Relaxed structures: CrCo2In

In CrCo2In, one In atom in 8 was replaced by Ag, Sn or Tl. All runs used one cell of 32 atoms, in which the atoms and the lattice relaxed.

Ag substituting for In in CrCo2In (Fm-3m), 1 in 8, spin-polarized, relaxed in PBEsol:
{"group": "Fm-3m", "cell": {"a": 11.74}, "sites": [["Ag", "4b", 0, 0, 0.5], ["Co", "32f", 0.1244, 0.1244, 0.1244], ["Co", "32f", 0.1248, 0.1248, 0.3752], ["Cr", "8c", 0.25, 0.25, 0.25], ["Cr", "24e", 0, 0, 0.2536], ["In", "4a", 0, 0, 0], ["In", "24d", 0, 0.25, 0.25]]}

Ag substituting for In in CrCo2In (Fm-3m), 1 in 8, spin-polarized, relaxed in r2SCAN (doubtful):
{"group": "Fm-3m", "cell": {"a": 11.902}, "sites": [["Ag", "4b", 0, 0, 0.5], ["Co", "32f", 0.1228, 0.1228, 0.3772], ["Co", "32f", 0.1253, 0.1253, 0.1253], ["Cr", "8c", 0.25, 0.25, 0.25], ["Cr", "24e", 0, 0, 0.2488], ["In", "4a", 0, 0, 0], ["In", "24d", 0, 0.25, 0.25]]}

Sn substituting for In in CrCo2In (Fm-3m), 1 in 8, spin-polarized, relaxed in PBEsol:
{"group": "Fm-3m", "cell": {"a": 11.775}, "sites": [["Co", "32f", 0.124, 0.124, 0.376], ["Co", "32f", 0.1253, 0.1253, 0.1253], ["Cr", "8c", 0.25, 0.25, 0.25], ["Cr", "24e", 0, 0, 0.2487], ["In", "4a", 0, 0, 0], ["In", "24d", 0, 0.25, 0.25], ["Sn", "4b", 0, 0, 0.5]]}

Sn substituting for In in CrCo2In (Fm-3m), 1 in 8, spin-polarized, relaxed in r2SCAN:
{"group": "Fm-3m", "cell": {"a": 11.88}, "sites": [["Co", "32f", 0.1241, 0.1241, 0.3759], ["Co", "32f", 0.125, 0.125, 0.125], ["Cr", "8c", 0.25, 0.25, 0.25], ["Cr", "24e", 0, 0, 0.2495], ["In", "4a", 0, 0, 0], ["In", "24d", 0, 0.25, 0.25], ["Sn", "4b", 0, 0, 0.5]]}

Tl substituting for In in CrCo2In (Fm-3m), 1 in 8, spin-polarized, relaxed in PBEsol:
{"group": "Fm-3m", "cell": {"a": 11.788}, "sites": [["Co", "32f", 0.1249, 0.1249, 0.1249], ["Co", "32f", 0.1265, 0.1265, 0.3735], ["Cr", "8c", 0.25, 0.25, 0.25], ["Cr", "24e", 0, 0, 0.2492], ["In", "4a", 0, 0, 0], ["In", "24d", 0, 0.25, 0.25], ["Tl", "4b", 0, 0, 0.5]]}

Tl substituting for In in CrCo2In (Fm-3m), 1 in 8, spin-polarized, relaxed in r2SCAN:
{"group": "Fm-3m", "cell": {"a": 11.911}, "sites": [["Co", "32f", 0.1252, 0.1252, 0.1252], ["Co", "32f", 0.1259, 0.1259, 0.3741], ["Cr", "8c", 0.25, 0.25, 0.25], ["Cr", "24e", 0, 0, 0.2477], ["In", "4a", 0, 0, 0], ["In", "24d", 0, 0.25, 0.25], ["Tl", "4b", 0, 0, 0.5]]}
